Relaxed structures: Ge2STe

In Ge2STe, every Ge atom was replaced by Sn or Pb. Each began in the structure of Ge2STe, and the atoms and the lattice relaxed within its symmetry.

Ge2STe (Pm), relaxed in LDA (SIESTA):
{"group": "Pm", "cell": {"a": 4.122, "b": 3.97, "c": 5.772, "beta": 92.26}, "sites": [["Ge", "1a", 0.9598, 0, 0.9857], ["Ge", "1b", 0.5249, 0.5, 0.5341], ["S", "1b", 0.5609, 0.5, 0.9639], ["Te", "1a", 0.0384, 0, 0.4743]]}

Sn2STe (Pm), relaxed in PBEsol (our DFT code):
{"group": "Pm", "cell": {"a": 4.442, "b": 4.235, "c": 6.221, "beta": 95.7}, "sites": [["S", "1b", 0.5837, 0.5, 0.9551], ["Sn", "1a", 0.9757, 0, 0.9865], ["Sn", "1b", 0.5128, 0.5, 0.5287], ["Te", "1a", 0.0119, 0, 0.4877]]}

Sn2STe (Pm), relaxed in LDA (SIESTA):
{"group": "Pm", "cell": {"a": 4.348, "b": 4.241, "c": 6.132, "beta": 91.04}, "sites": [["S", "1b", 0.5514, 0.5, 0.9689], ["Sn", "1a", 0.971, 0, 0.9857], ["Sn", "1b", 0.5278, 0.5, 0.5275], ["Te", "1a", 0.0338, 0, 0.4759]]}

Pb2STe (Pm), relaxed in PBEsol (our DFT code):
{"group": "Pm", "cell": {"a": 4.479, "b": 4.36, "c": 6.326, "beta": 90.71}, "sites": [["Pb", "1a", 0.965, 0, 0.9832], ["Pb", "1b", 0.5308, 0.5, 0.5312], ["S", "1b", 0.5529, 0.5, 0.9698], ["Te", "1a", 0.0353, 0, 0.4738]]}

Pb2STe (Pm), relaxed in LDA (SIESTA):
{"group": "Pm", "cell": {"a": 4.398, "b": 4.348, "c": 6.254, "beta": 90.03}, "sites": [["Pb", "1a", 0.9783, 0, 0.0169], ["Pb", "1b", 0.5314, 0.5, 0.4735], ["S", "1b", 0.5369, 0.5, 0.0239], ["Te", "1a", 0.0374, 0, 0.5278]]}

Sn2STe (Pm), held on the lattice of Ge2STe, relaxed in PBEsol (our DFT code):
{"group": "Pm", "cell": {"a": 4.175, "b": 3.962, "c": 5.821, "beta": 93.81}, "sites": [["S", "1b", 0.5236, 0.5, 0.9868], ["Sn", "1a", 0.0593, 0, 0.9777], ["Sn", "1b", 0.5042, 0.5, 0.5262], ["Te", "1a", 0.9969, 0, 0.4673]]}

Sn2STe (Pm), held on the lattice of Ge2STe, relaxed in LDA (SIESTA):
{"group": "Pm", "cell": {"a": 4.117, "b": 3.972, "c": 5.775, "beta": 92.29}, "sites": [["S", "1b", 0.5237, 0.5, 0.9889], ["Sn", "1a", 0.0363, 0, 0.9822], ["Sn", "1b", 0.5136, 0.5, 0.5113], ["Te", "1a", 0.0105, 0, 0.4756]]}
